Relaxed structures: MgZnO2

Films of MgZnO2 with (11-20) faces were cut to different thicknesses. Each has the bulk's composition, and bare surfaces. The in-plane lattice was held at the bulk's, and all atoms relaxed.

The (11-20) surface of MgZnO2 (P3m1), 4.9 Å film, relaxed in PBEsol (VASP):
12
Lattice="5.1297 0 0 0 5.6591 0 0 0 16.2673" pbc="T T F"
O 3.179 0.978 6.525
O 0.63 4.69 6.486
Mg 2.526 4.849 6.598
Zn 5.02 0.742 6.73
O 0.635 1.901 8.134
Mg 2.613 1.941 8.134
Zn 0.031 3.776 8.134
O 3.166 3.822 8.134
Zn 5.02 0.742 9.538
O 3.179 0.978 9.743
Mg 2.526 4.849 9.669
O 0.63 4.69 9.782

The (11-20) surface of MgZnO2 (P3m1), 6.5 Å film, relaxed in PBEsol (VASP):
16
Lattice="5.1297 0 0 0 5.6591 0 0 0 17.901" pbc="T T F"
O 0.623 4.697 6.451
O 3.185 0.96 6.551
Mg 2.515 4.845 6.591
Zn 5.021 0.733 6.823
Zn 0.004 3.761 8.034
Mg 2.604 1.931 8.118
O 3.153 3.814 8.109
O 0.623 1.897 8.185
O 0.623 4.727 9.716
O 3.153 0.985 9.792
Mg 2.604 4.76 9.783
Zn 0.004 0.931 9.867
Zn 5.021 3.562 11.078
Mg 2.515 2.015 11.31
O 3.185 3.789 11.35
O 0.623 1.867 11.45

The (11-20) surface of MgZnO2 (P3m1), 8.2 Å film, relaxed in PBEsol (VASP):
20
Lattice="5.1297 0 0 0 5.6591 0 0 0 19.5347" pbc="T T F"
O 3.176 0.952 6.528
O 0.62 4.686 6.478
Mg 2.513 4.833 6.596
Zn 5.013 0.729 6.783
O 0.622 1.901 8.143
Mg 2.6 1.922 8.102
Zn 0.008 3.776 8.093
O 3.152 3.803 8.117
Zn 5.124 0.944 9.767
O 3.145 0.983 9.767
O 0.605 4.716 9.767
Mg 2.604 4.744 9.767
O 0.622 1.901 11.392
Mg 2.6 1.922 11.432
Zn 0.008 3.776 11.442
O 3.152 3.803 11.418
Zn 5.013 0.729 12.752
Mg 2.513 4.833 12.939
O 3.176 0.952 13.006
O 0.62 4.686 13.057

The (11-20) surface of MgZnO2 (P3m1), 9.8 Å film, relaxed in PBEsol (VASP):
24
Lattice="5.1297 0 0 0 5.6591 0 0 0 21.1683" pbc="T T F"
O 3.176 0.947 6.537
O 0.617 4.685 6.467
Mg 2.511 4.829 6.588
Zn 5.013 0.724 6.807
Mg 2.597 1.917 8.107
Zn 0.003 3.766 8.071
O 3.148 3.798 8.108
O 0.618 1.896 8.167
O 0.606 4.725 9.737
O 3.144 0.975 9.772
Zn 5.124 0.951 9.817
Mg 2.599 4.742 9.758
O 0.606 1.895 11.432
Mg 2.599 1.912 11.411
O 3.144 3.805 11.397
Zn 5.124 3.78 11.351
O 0.618 4.725 13.002
Zn 0.003 0.936 13.097
O 3.148 0.968 13.06
Mg 2.597 4.747 13.061
Zn 5.013 3.554 14.362
Mg 2.511 2 14.581
O 3.176 3.776 14.631
O 0.617 1.856 14.701
